MnB2VO6 (R-3)

The starting structure is that of MnB2SnO6 (R-3), with Sn replaced by V.

How was it computed?
The geometry is from PBE (our DFT code, 420 eV cutoff) under symmetry constraints. Single-point runs followed with PBEsol+U (VASP; U = 3.1 eV on V d, U = 4 eV on Mn d) and r2SCAN+rVV10 (our DFT code). Values from the machine-learned potential SevenNet-l3i5 follow a separate relaxation.

Computing times, on virtual CPUs of a shared Intel Xeon (Granite Rapids) server
Method | k-points | One run
PBE (our DFT code) | 9×9×9 | 3.2 min on 2 CPUs
PBEsol+U (VASP) | 9×9×9 | not given
r2SCAN+rVV10 (our DFT code) | 9×9×9 | 2.8 min on 2 CPUs
HSE06 (our DFT code) | 5×5×5 | 4.2 min on 2 CPUs
SevenNet-l3i5 | n/a | 1 s on 1 CPU
One run is the wall time to compute the 10-atom cell from scratch, at fixed geometry with those k-points, plus any analysis of its bands, orbitals and charges, which differs between methods.

The density of states is a broadened average over interpolated bands, and can be 20% or more from the value at the Fermi level itself. The formation energy's elemental references include antiferromagnetic fcc Mn. The spins were started parallel, and another order may lie lower.

Where are the atoms?
The crystal is trigonal (R-3). Its primitive cell in extended XYZ format, in Å:
10
Lattice="2.3359 -1.3486 -4.9276 -2.3359 -1.3486 -4.9276 0 2.6972 -4.9276" pbc="T T T"
B 0 0 -3.634
B 0 0 -11.149
O 0.631 1.464 -8.569
O 0.952 -1.279 -8.569
O 1.584 0.185 -6.214
O -1.584 -0.185 -8.569
O -0.631 -1.464 -6.214
O -0.952 1.279 -6.214
V 0 0 -7.391
Mn 0 0 0

What does the calculation predict?
Property | Method and value
Formation energy (eV/atom) | PBE gives −2.154
Spin moment per atom (μB) | PBE gives 0.60, PBEsol+U gives 0.60, r2SCAN+rVV10 gives 0.60
Volume per atom (Å³) | PBE gives 9.31, SevenNet-l3i5 gives 9.71
Bulk modulus (GPa) | PBE gives 140, SevenNet-l3i5 gives 123
Density of states at E_F (states/eV per atom) | PBE gives 0.43, PBEsol+U gives 0.33, r2SCAN+rVV10 gives 0.35
Shear modulus (GPa) | PBE gives 59, SevenNet-l3i5 gives 56

It has no band gap in PBE, and the states at the Fermi level are mainly V d.

What is known of its stability?
At 0 K, PBE finds no imaginary vibration at the zone centre.